Relaxed structures: AlNbO4

The amount of Ta in AlNbO4 was varied, by putting it in place of one Nb atom (site 2 of 2) in cells of 72 and 36 atoms. In each cell the atoms and the lattice relaxed.

AlNbO4 (P2), relaxed in PBEsol:
{"group": "P2", "cell": {"a": 6.054, "b": 5.501, "c": 9.737, "beta": 92.19}, "sites": [["Al", "1c", 0.5, 0.4512, 0], ["Al", "2e", 0.1971, 0.2672, 0.2444], ["Nb", "1d", 0.5, 0.9748, 0.5], ["Nb", "2e", 0.1529, 0.7641, 0.779], ["O", "2e", 0.0133, 0.0541, 0.8024], ["O", "2e", 0.0555, 0.543, 0.2764], ["O", "2e", 0.2875, 0.6604, 0.9371], ["O", "2e", 0.2982, 0.1643, 0.4103], ["O", "2e", 0.3555, 0.7901, 0.6315], ["O", "2e", 0.4103, 0.2937, 0.1388]]}

AlNbO4 (P2), relaxed in r2SCAN+D3(BJ):
{"group": "P2", "cell": {"a": 5.818, "b": 5.178, "c": 9.519, "beta": 94.08}, "sites": [["Al", "1c", 0.5, 0.4145, 0], ["Al", "2e", 0.2052, 0.2813, 0.2467], ["Nb", "1d", 0.5, 0.9472, 0.5], ["Nb", "2e", 0.1525, 0.7815, 0.7885], ["O", "2e", 0.0433, 0.1068, 0.815], ["O", "2e", 0.1013, 0.5962, 0.2762], ["O", "2e", 0.2712, 0.64, 0.9516], ["O", "2e", 0.2793, 0.1543, 0.4178], ["O", "2e", 0.3618, 0.759, 0.6402], ["O", "2e", 0.4336, 0.2501, 0.1476]]}

AlNbO4 (P2), relaxed in HSE06:
{"group": "P2", "cell": {"a": 6.15, "b": 5.569, "c": 9.824, "beta": 92.03}, "sites": [["Al", "1c", 0.5, 0.4647, 0], ["Al", "2e", 0.1924, 0.2618, 0.2411], ["Nb", "1d", 0.5, 0.9871, 0.5], ["Nb", "2e", 0.1524, 0.7569, 0.7713], ["O", "2e", 0.0001, 0.0318, 0.7956], ["O", "2e", 0.0364, 0.5202, 0.277], ["O", "2e", 0.3018, 0.6686, 0.923], ["O", "2e", 0.3137, 0.1717, 0.402], ["O", "2e", 0.343, 0.8028, 0.6219], ["O", "2e", 0.3857, 0.3101, 0.1284]]}

Ta substituting for Nb (site 2 of 2) in AlNbO4 (P2), 8.33% Ta, relaxed in r2SCAN:
{"group": "C2", "cell": {"a": 11.849, "b": 21.321, "c": 11.016, "beta": 119.21}, "sites": [["Al", "4c", 0.022, 0.6813, 0.2456], ["Al", "4c", 0.0221, 0.4312, 0.2457], ["Al", "4c", 0.0223, 0.1812, 0.2459], ["Al", "4c", 0.0224, 0.9312, 0.2464], ["Al", "4c", 0.2498, 0.1425, 0], ["Al", "4c", 0.2498, 0.8925, 0.9998], ["Nb", "2b", 0, 0.2603, 0.5], ["Nb", "2b", 0, 0.5103, 0.5], ["Nb", "2b", 0, 0.7604, 0.5], ["Nb", "4c", 0.1836, 0.0563, 0.2155], ["Nb", "4c", 0.1836, 0.3065, 0.2153], ["Nb", "4c", 0.1836, 0.8064, 0.2153], ["Nb", "4c", 0.1837, 0.5566, 0.2155], ["O", "4c", 0.0634, 0.4608, 0.4141], ["O", "4c", 0.0635, 0.7109, 0.4141], ["O", "4c", 0.0637, 0.2108, 0.4143], ["O", "4c", 0.0637, 0.9607, 0.4142], ["O", "4c", 0.0957, 0.6064, 0.2758], ["O", "4c", 0.0959, 0.1063, 0.2761], ["O", "4c", 0.096, 0.3564, 0.2759], ["O", "4c", 0.096, 0.8563, 0.2759], ["O", "4c", 0.1116, 0.7286, 0.1906], ["O", "4c", 0.1116, 0.9786, 0.1907], ["O", "4c", 0.1117, 0.2286, 0.1909], ["O", "4c", 0.1117, 0.4788, 0.1909], ["O", "4c", 0.1384, 0.057, 0.6362], ["O", "4c", 0.1384, 0.3067, 0.637], ["O", "4c", 0.1386, 0.5567, 0.6368], ["O", "4c", 0.1386, 0.8068, 0.637], ["O", "4c", 0.1398, 0.9325, 0.8561], ["O", "4c", 0.1398, 0.1825, 0.8562], ["O", "4c", 0.14, 0.4326, 0.8566], ["O", "4c", 0.1401, 0.6826, 0.8564], ["O", "4c", 0.166, 0.0883, 0.055], ["O", "4c", 0.1663, 0.3382, 0.055], ["O", "4c", 0.1663, 0.8382, 0.0549], ["O", "4c", 0.1663, 0.5883, 0.055], ["Ta", "2b", 0, 0.0106, 0.5]]}

Ta substituting for Nb (site 2 of 2) in AlNbO4 (P2), 16.7% Ta, relaxed in r2SCAN:
{"group": "C2", "cell": {"a": 11.843, "b": 10.655, "c": 11.012, "beta": 119.19}, "sites": [["Al", "4c", 0.0223, 0.8625, 0.2462], ["Al", "4c", 0.0224, 0.3623, 0.2458], ["Al", "4c", 0.25, 0.2852, 0.0001], ["Nb", "2b", 0, 0.5206, 0.5], ["Nb", "4c", 0.1836, 0.1128, 0.2153], ["Nb", "4c", 0.1836, 0.613, 0.2153], ["O", "4c", 0.0635, 0.4216, 0.4142], ["O", "4c", 0.0636, 0.9216, 0.414], ["O", "4c", 0.0955, 0.7123, 0.2758], ["O", "4c", 0.0959, 0.2123, 0.2764], ["O", "4c", 0.1117, 0.957, 0.1904], ["O", "4c", 0.1119, 0.4571, 0.1907], ["O", "4c", 0.1384, 0.1143, 0.6362], ["O", "4c", 0.1386, 0.6135, 0.6369], ["O", "4c", 0.1398, 0.3652, 0.8564], ["O", "4c", 0.1399, 0.8654, 0.8563], ["O", "4c", 0.1661, 0.1766, 0.0549], ["O", "4c", 0.1662, 0.6766, 0.0549], ["Ta", "2b", 0, 0.0212, 0.5]]}

Ta substituting for Nb (site 2 of 2) in AlNbO4 (P2), 16.7% Ta, relaxed in r2SCAN+D3(BJ):
{"group": "C2", "cell": {"a": 11.64, "b": 10.346, "c": 10.8, "beta": 118.39}, "sites": [["Al", "4c", 0.0207, 0.3593, 0.2466], ["Al", "4c", 0.0208, 0.8595, 0.247], ["Al", "4c", 0.25, 0.7928, 0.9999], ["Nb", "2b", 0, 0.5266, 0.5], ["Nb", "4c", 0.1821, 0.1091, 0.2118], ["Nb", "4c", 0.1822, 0.6092, 0.2117], ["O", "4c", 0.0688, 0.4229, 0.4175], ["O", "4c", 0.0689, 0.9226, 0.4173], ["O", "4c", 0.0871, 0.7016, 0.2757], ["O", "4c", 0.0871, 0.2016, 0.2763], ["O", "4c", 0.1145, 0.9463, 0.185], ["O", "4c", 0.1145, 0.4464, 0.1852], ["O", "4c", 0.1393, 0.1211, 0.6393], ["O", "4c", 0.1393, 0.6207, 0.64], ["O", "4c", 0.1428, 0.8752, 0.8526], ["O", "4c", 0.1429, 0.375, 0.8526], ["O", "4c", 0.1601, 0.1801, 0.049], ["O", "4c", 0.1602, 0.6798, 0.0488], ["Ta", "2b", 0, 0.027, 0.5]]}

Ta substituting for Nb (site 2 of 2) in AlNbO4 (P2), 16.7% Ta, relaxed in HSE06:
{"group": "C2", "cell": {"a": 12.296, "b": 11.131, "c": 11.402, "beta": 120.56}, "sites": [["Al", "4c", 0.0241, 0.8692, 0.2412], ["Al", "4c", 0.0246, 0.3686, 0.2415], ["Al", "4c", 0.25, 0.2682, 0.9999], ["Nb", "2b", 0, 0.5065, 0.5], ["Nb", "4c", 0.19, 0.6214, 0.228], ["Nb", "4c", 0.1905, 0.1211, 0.2282], ["O", "4c", 0.0448, 0.4141, 0.4025], ["O", "4c", 0.045, 0.9146, 0.4018], ["O", "4c", 0.1028, 0.9832, 0.2037], ["O", "4c", 0.103, 0.4831, 0.2045], ["O", "4c", 0.1188, 0.739, 0.2761], ["O", "4c", 0.1198, 0.2388, 0.2772], ["O", "4c", 0.1286, 0.3451, 0.8708], ["O", "4c", 0.1291, 0.8459, 0.8716], ["O", "4c", 0.1393, 0.5985, 0.6224], ["O", "4c", 0.1395, 0.1001, 0.622], ["O", "4c", 0.1886, 0.666, 0.0763], ["O", "4c", 0.189, 0.1661, 0.0765], ["Ta", "2b", 0, 0.0078, 0.5]]}
